Relaxed structures: GeBi2Te4

One point defect at a time was put into GeBi2Te4: Ge-on-Te antisite (3-fold site); Bi vacancy. The perfect cell has 28 atoms. Its lattice was held, and the atoms relaxed.

A neutral Ge-on-Te antisite (3-fold site) in GeBi2Te4 (R-3m), 28-atom cell, relaxed in rev-vdW-DF2 (VASP):
{"group": "R3m", "cell": {"a": 8.725, "c": 41.413}, "sites": [["Bi", "3a", 0, 0, 0.0707], ["Bi", "3a", 0, 0, 0.9222], ["Bi", "9b", 0.167, 0.3339, 0.4094], ["Bi", "9b", 0.1753, 0.3506, 0.263], ["Ge", "3a", 0, 0, 0.4958], ["Ge", "3a", 0, 0, 0.6366], ["Ge", "9b", 0.1675, 0.3349, 0.836], ["Te", "3a", 0, 0, 0.2062], ["Te", "3a", 0, 0, 0.366], ["Te", "3a", 0, 0, 0.7915], ["Te", "9b", 0.0016, 0.5008, 0.2062], ["Te", "9b", 0.0033, 0.5016, 0.634], ["Te", "9b", 0.0033, 0.5017, 0.7912], ["Te", "9b", 0.0101, 0.505, 0.3639]]}

A neutral Bi vacancy in GeBi2Te4 (R-3m), 28-atom cell, relaxed in rev-vdW-DF2 (VASP):
{"group": "R3m", "cell": {"a": 8.725, "c": 41.413}, "sites": [["Bi", "3a", 0, 0, 0.5779], ["Bi", "9b", 0.0048, 0.5024, 0.5737], ["Bi", "9b", 0.0094, 0.5047, 0.4282], ["Ge", "3a", 0, 0, 0.0061], ["Ge", "9b", 0.0044, 0.5022, 0.0006], ["Te", "3a", 0, 0, 0.1351], ["Te", "3a", 0, 0, 0.2908], ["Te", "3a", 0, 0, 0.7067], ["Te", "3a", 0, 0, 0.8614], ["Te", "9b", 0.0002, 0.5001, 0.2916], ["Te", "9b", 0.001, 0.5005, 0.7065], ["Te", "9b", 0.0168, 0.5084, 0.1337], ["Te", "9b", 0.1678, 0.3355, 0.1984]]}
